Computed properties of VPt8 (I4/mmm)

The starting structure is Materials Project mp-1079997.

How was it computed?
The geometry is from r2SCAN (VASP, 500 eV cutoff) under symmetry constraints. Values from PBEsol (VASP) and the machine-learned potential PET-OMat-S follow a separate relaxation.

Computing times, on virtual CPUs of a shared Intel Xeon server
Method | k-points | One run
r2SCAN (VASP) | 9×9×9 | not given
PBEsol (VASP) | 9×9×9 | not given
rSCAN (VASP) | 9×9×9 | not given
TASK (VASP) | 9×9×9 | not given
PET-OMat-S | n/a | under 1 s on 1 CPU
PBEsol+DMFT (w2dynamics) | 10×10×10 | 13 min on 8 CPUs
One run is the wall time to compute the 9-atom cell from scratch, at fixed geometry with those k-points, plus any analysis of its bands, orbitals and charges, which differs between methods. DMFT's k-points and times are for primitive cells, which can have fewer atoms, and one run covers its bands and all the iterations of its loop.

Optical values are for the mean permittivity over polarisations, from direct transitions, broadened by 0.1 eV or more, and lack excitons, local fields and phonons. They have a k-mesh of their own (12×12×12), which can leave them a few per cent off. Free electrons have Gaussian fillings of 0.2 eV here, and an assumed damping of 0.1 eV. In tests on known metals, the reflectance of orange or red light was typically 5 points off, but up to 30 in coloured ones such as copper and gold. In tests on known crystals, the index and extinction at 193 nm were typically 0.1 off, and at times 0.6. The density of states is a broadened average over interpolated bands, and can be 20% or more from the value at the Fermi level itself.

Where are the atoms?
The crystal is tetragonal (I4/mmm). Its primitive cell in extended XYZ format, in Å:
9
Lattice="-4.1707 4.1707 1.9408 4.1707 -4.1707 1.9408 4.1707 4.1707 -1.9408" pbc="T T T"
V 0 0 0
Pt 2.832 2.832 0
Pt 1.339 1.339 1.941
Pt 1.339 -1.339 1.941
Pt -1.339 1.339 1.941
Pt 2.736 0 0
Pt 5.605 0 0
Pt 0 2.736 0
Pt 0 5.605 0

What does the calculation predict?
Property | r2SCAN | PBEsol | PET-OMat-S
Formation energy (eV/atom) | −0.296 | −0.286 | −0.285
Volume per atom (Å³) | 15.00 | 14.70 | 15.26
Reflectance at 589 nm (%) | 75.5 | 75.6 | n/a
Refractive index at 589 nm | 2.61 | 2.60 | n/a
Extinction coefficient at 193 nm | 1.57 | 1.53 | n/a
Bulk modulus (GPa) | n/a | n/a | 241
Density of states at E_F (states/eV per atom) | 0.99 | 1.01 | n/a

It has no band gap in r2SCAN, and the states at the Fermi level are mainly Pt d. Dynamical mean-field theory (PBEsol+DMFT in w2dynamics; U = 4.9 eV and J = 0.64 eV on V d) describes the paramagnet at 600 K. Such results depend on U and J. The paramagnet is a Fermi liquid. It has a mass enhancement of 1.1 and no large unscreened d moment.

What is known of its stability?
At 0 K, PET-OMat-S finds no imaginary vibration in a supercell of 72 atoms.